Monoclinic Sr3AlGaAs4 from first principles

This crystal was modelled from Sr3Ga2As4 (C2/c) by replacing 50% of the Ga by Al in an ordered pattern.

Method
VASP relaxed the cell in HSE06, with PBE PAW potentials (Al, Ga_d, As, Sr_sv), a 450 eV cutoff, Gaussian smearing of 0.02 eV, 25% exact exchange screened at 0.2 1/Å, and energies, forces and stresses corrected to twice the k-points along each axis by r2SCAN's change. A copy was also relaxed with r2SCAN (VASP).

Computing times, on virtual CPUs of a shared AMD EPYC server
Method | k-points | One run
HSE06 (VASP) | 2×2×2 | 7.2 min on 16 CPUs
r2SCAN (VASP) | 3×3×3 | 5 min on 4 CPUs
r2SCAN0 (VASP) | 2×2×2 | 6.5 min on 16 CPUs
One run is the wall time to compute the 18-atom cell from scratch, at fixed geometry with those k-points, plus any analysis of its bands, orbitals and charges, which differs between methods. Semilocal runs correct the energies, forces and stresses of HSE06 (VASP) for a coarse k-mesh, and a single run's time leaves them out.

The HSE06 k-mesh is coarse, which can put its gap about 0.1 eV off.

Structure
The crystal is monoclinic (C2). Its primitive cell in POSCAR format:
Sr3AlGaAs4
1.0
0.0233 -5.2496 6.7834
0.0233 5.2496 6.7834
-6.8298 0 0.0443
Al Ga As Sr
2 2 8 6
Direct
0.0822 0.3287 0.581
0.6713 0.9178 0.919
0.9171 0.6754 0.4169
0.3246 0.0829 0.0831
0.7937 0.4409 0.4774
0.2084 0.5584 0.5239
0.5591 0.2063 0.0226
0.4416 0.7916 0.9761
0.0732 0.2402 0.9233
0.9232 0.7588 0.0705
0.7598 0.9268 0.5767
0.2412 0.0768 0.4295
0.9029 0.0971 0.25
0.1011 0.8989 0.75
0.7507 0.4931 0.9654
0.2469 0.504 0.0388
0.5069 0.2493 0.5346
0.496 0.7531 0.4612

Properties
Property | HSE06 | r2SCAN
Band gap (eV) | 1.63 | 1.36
Formation energy (eV/atom) | −1.063 | −1.116
Volume per atom (Å³) | 27.02 | 27.07

In HSE06 the gap is nearly direct; the valence edge is mainly As p. r2SCAN0 typically makes a semiconductor's gap 0.7 eV too wide. The hybrid r2SCAN0 in the program VASP disagrees on the band gap, giving 2.48 eV. PBEsol in the program VASP disagrees on the band gap, giving 0.89 eV.

Stability
At 0 K, the machine-learned potential PET-OMAD-S+D3(BJ) finds no imaginary vibration in a supercell of 36 atoms.